Relaxed structures: Ti4TaRu3Al2

Films of Ti4TaRu3Al2 with (110) faces were cut to different thicknesses. Each has the bulk's composition, and bare surfaces. The in-plane lattice was held at the bulk's, and all atoms relaxed.

The (110) surface of Ti4TaRu3Al2 (P4mm), 4.3 Å film, relaxed in r2SCAN:
20
Lattice="16.5161 0 0 0 4.3042 0 0 0 15.1363" pbc="T T F"
Al 14.971 0 5.973
Ru 1.462 0 6.525
Ti 3.079 2.152 6.512
Ru 4.578 0 6.605
Ru 11.995 0 6.573
Ta 0.016 2.152 6.565
Ti 6.035 2.152 6.593
Ti 10.493 2.152 6.623
Ti 13.443 2.152 6.561
Al 8.251 0 6.806
Al 8.251 2.152 8.33
Ti 6.035 0 8.543
Ti 10.493 0 8.513
Ru 4.578 2.152 8.532
Ta 0.016 0 8.571
Ti 3.079 0 8.624
Ti 13.443 0 8.575
Ru 1.462 2.152 8.612
Ru 11.995 2.152 8.563
Al 14.971 2.152 9.164

The (110) surface of Ti4TaRu3Al2 (P4mm), 4.3 Å film, relaxed in PBEsol:
20
Lattice="16.4983 0 0 0 4.2728 0 0 0 15.1363" pbc="T T F"
Al 14.95 0 5.952
Ru 1.463 0 6.52
Ti 3.06 2.136 6.524
Ru 4.555 0 6.607
Ru 12 0 6.572
Ta 0.009 2.136 6.578
Ti 6.019 2.136 6.61
Ti 10.496 2.136 6.635
Ti 13.441 2.136 6.574
Al 8.25 0 6.806
Al 8.25 2.136 8.331
Ti 6.019 0 8.527
Ti 10.496 0 8.502
Ru 4.555 2.136 8.529
Ta 0.009 0 8.559
Ti 3.06 0 8.612
Ti 13.441 0 8.562
Ru 1.463 2.136 8.616
Ru 12 2.136 8.565
Al 14.95 2.136 9.184

The (110) surface of Ti4TaRu3Al2 (P4mm), 6.4 Å film, relaxed in r2SCAN:
30
Lattice="16.5161 0 0 0 4.3042 0 0 0 17.2726" pbc="T T F"
Al 8.172 0 6.43
Al 14.849 0 6.415
Ti 3.375 2.152 6.372
Ti 6.313 2.152 6.38
Ti 12.932 2.152 6.36
Ru 1.797 0 6.597
Ru 4.937 0 6.572
Ru 11.524 0 6.598
Ta 0.312 2.152 6.623
Ti 10.082 2.152 6.55
Ta 0.128 0 8.636
Ti 3.387 0 8.636
Ti 6.375 0 8.636
Ti 9.958 0 8.636
Ti 13.031 0 8.636
Ru 1.939 2.152 8.636
Ru 4.995 2.152 8.636
Al 8.106 2.152 8.636
Ru 11.7 2.152 8.636
Al 14.764 2.152 8.636
Ta 0.312 2.152 10.649
Ru 1.797 0 10.676
Ru 4.937 0 10.701
Ru 11.524 0 10.675
Ti 10.082 2.152 10.722
Al 8.172 0 10.843
Al 14.849 0 10.858
Ti 3.375 2.152 10.901
Ti 6.313 2.152 10.892
Ti 12.932 2.152 10.912

The (110) surface of Ti4TaRu3Al2 (P4mm), 6.4 Å film, relaxed in PBEsol:
30
Lattice="16.4983 0 0 0 4.2728 0 0 0 17.2726" pbc="T T F"
Al 8.157 0 6.437
Al 14.828 0 6.441
Ti 3.369 2.136 6.394
Ti 6.298 2.136 6.394
Ti 12.902 2.136 6.387
Ru 1.821 0 6.612
Ru 4.932 0 6.582
Ru 11.496 0 6.612
Ta 0.328 2.136 6.639
Ti 10.065 2.136 6.584
Ta 0.14 0 8.636
Ti 3.4 0 8.636
Ti 6.376 0 8.636
Ti 9.934 0 8.636
Ti 13.014 0 8.636
Ru 1.958 2.136 8.636
Ru 4.995 2.136 8.636
Al 8.085 2.136 8.636
Ru 11.685 2.136 8.636
Al 14.748 2.136 8.636
Ta 0.328 2.136 10.634
Ru 1.821 0 10.66
Ru 4.932 0 10.69
Ru 11.496 0 10.661
Ti 10.065 2.136 10.689
Al 8.157 0 10.836
Al 14.828 0 10.831
Ti 3.369 2.136 10.879
Ti 6.298 2.136 10.878
Ti 12.902 2.136 10.885

The (110) surface of Ti4TaRu3Al2 (P4mm), 8.5 Å film, relaxed in r2SCAN:
40
Lattice="16.5161 0 0 0 4.3042 0 0 0 19.4089" pbc="T T F"
Ti 3.388 2.152 6.338
Ti 6.313 2.152 6.332
Al 8.192 0 6.378
Ti 12.904 2.152 6.356
Al 14.886 0 6.451
Ti 10.075 2.152 6.497
Ru 1.786 0 6.644
Ru 4.947 0 6.555
Ru 11.473 0 6.582
Ta 0.322 2.152 6.728
Ti 6.42 0 8.544
Ti 12.981 0 8.536
Ti 3.413 0 8.575
Ti 9.939 0 8.625
Ru 5.041 2.152 8.602
Al 8.129 2.152 8.553
Ru 11.589 2.152 8.624
Al 14.72 2.152 8.593
Ta 0.124 0 8.717
Ru 2.001 2.152 8.663
Ru 2.001 0 10.746
Ta 0.124 2.152 10.692
Ru 5.041 0 10.807
Ru 11.589 0 10.785
Al 14.72 0 10.816
Ti 3.413 2.152 10.834
Ti 9.939 2.152 10.784
Al 8.129 0 10.856
Ti 6.42 2.152 10.865
Ti 12.981 2.152 10.873
Ta 0.322 0 12.681
Ru 1.786 2.152 12.765
Ru 11.473 2.152 12.827
Ti 10.075 0 12.912
Ru 4.947 2.152 12.854
Al 8.192 2.152 13.031
Al 14.886 2.152 12.958
Ti 3.388 0 13.071
Ti 6.313 0 13.077
Ti 12.904 0 13.053

The (110) surface of Ti4TaRu3Al2 (P4mm), 8.5 Å film, relaxed in PBEsol:
40
Lattice="16.4983 0 0 0 4.2728 0 0 0 19.4089" pbc="T T F"
Al 8.184 0 6.412
Ti 3.383 2.136 6.371
Ti 6.295 2.136 6.363
Ti 12.877 2.136 6.394
Al 14.863 0 6.469
Ti 10.069 2.136 6.54
Ru 4.927 0 6.574
Ru 11.458 0 6.606
Ru 1.806 0 6.66
Ta 0.333 2.136 6.734
Ti 3.414 0 8.588
Ti 6.408 0 8.553
Ti 9.932 0 8.643
Ti 12.974 0 8.553
Ru 5.022 2.136 8.61
Al 8.112 2.136 8.563
Ru 11.576 2.136 8.636
Al 14.717 2.136 8.596
Ta 0.14 0 8.711
Ru 1.996 2.136 8.67
Ru 1.996 0 10.739
Ta 0.14 2.136 10.698
Ru 5.022 0 10.799
Al 8.112 0 10.846
Ru 11.576 0 10.773
Al 14.717 0 10.813
Ti 3.414 2.136 10.821
Ti 9.932 2.136 10.766
Ti 6.408 2.136 10.856
Ti 12.974 2.136 10.856
Ta 0.333 0 12.675
Ru 1.806 2.136 12.749
Ru 4.927 2.136 12.835
Ru 11.458 2.136 12.803
Ti 10.069 0 12.869
Al 14.863 2.136 12.94
Ti 3.383 0 13.038
Ti 6.295 0 13.046
Ti 12.877 0 13.014
Al 8.184 2.136 12.996
